Relaxed structures: NaTlO2

In NaTlO2, every O atom was replaced by S or Se. Each began in the structure of NaTlO2, and the atoms and the lattice relaxed within its symmetry.

NaTlO2 (R-3m), relaxed in r2SCAN (VASP):
{"group": "R-3m", "cell": {"a": 3.369, "c": 16.387}, "sites": [["Na", "3b", 0, 0, 0.5], ["O", "6c", 0, 0, 0.2576], ["Tl", "3a", 0, 0, 0]]}

NaTlO2 (R-3m), relaxed in PBEsol (GPAW):
{"group": "R-3m", "cell": {"a": 3.361, "c": 16.466}, "sites": [["Na", "3b", 0, 0, 0.5], ["O", "6c", 0, 0, 0.2584], ["Tl", "3a", 0, 0, 0]]}

NaTlO2 (R-3m), relaxed in LDA (VASP):
{"group": "R-3m", "cell": {"a": 3.334, "c": 16.118}, "sites": [["Na", "3b", 0, 0, 0.5], ["O", "6c", 0, 0, 0.2571], ["Tl", "3a", 0, 0, 0]]}

NaTlO2 (R-3m), relaxed in r2SCAN+rVV10 (VASP):
{"group": "R-3m", "cell": {"a": 3.357, "c": 16.263}, "sites": [["Na", "3b", 0, 0, 0.5], ["O", "6c", 0, 0, 0.2569], ["Tl", "3a", 0, 0, 0]]}

NaTlS2 (R-3m), relaxed in r2SCAN (VASP):
{"group": "R-3m", "cell": {"a": 3.922, "c": 19.981}, "sites": [["Na", "3b", 0, 0, 0.5], ["S", "6c", 0, 0, 0.2571], ["Tl", "3a", 0, 0, 0]]}

NaTlS2 (R-3m), relaxed in PBEsol (GPAW):
{"group": "R-3m", "cell": {"a": 3.892, "c": 19.983}, "sites": [["Na", "3b", 0, 0, 0.5], ["S", "6c", 0, 0, 0.2578], ["Tl", "3a", 0, 0, 0]]}

NaTlS2 (R-3m), relaxed in LDA (VASP):
{"group": "R-3m", "cell": {"a": 3.86, "c": 19.626}, "sites": [["Na", "3b", 0, 0, 0.5], ["S", "6c", 0, 0, 0.2565], ["Tl", "3a", 0, 0, 0]]}

NaTlS2 (R-3m), relaxed in r2SCAN+rVV10 (VASP):
{"group": "R-3m", "cell": {"a": 3.903, "c": 19.848}, "sites": [["Na", "3b", 0, 0, 0.5], ["S", "6c", 0, 0, 0.2565], ["Tl", "3a", 0, 0, 0]]}

NaTlSe2 (R-3m), relaxed in PBEsol (GPAW):
{"group": "R-3m", "cell": {"a": 4.058, "c": 20.999}, "sites": [["Na", "3b", 0, 0, 0.5], ["Se", "6c", 0, 0, 0.2575], ["Tl", "3a", 0, 0, 0]]}

NaTlSe2 (R-3m), relaxed in LDA (VASP):
{"group": "R-3m", "cell": {"a": 4.022, "c": 20.618}, "sites": [["Na", "3b", 0, 0, 0.5], ["Se", "6c", 0, 0, 0.2561], ["Tl", "3a", 0, 0, 0]]}

NaTlSe2 (R-3m), relaxed in r2SCAN+rVV10 (VASP):
{"group": "R-3m", "cell": {"a": 4.073, "c": 20.838}, "sites": [["Na", "3b", 0, 0, 0.5], ["Se", "6c", 0, 0, 0.2561], ["Tl", "3a", 0, 0, 0]]}
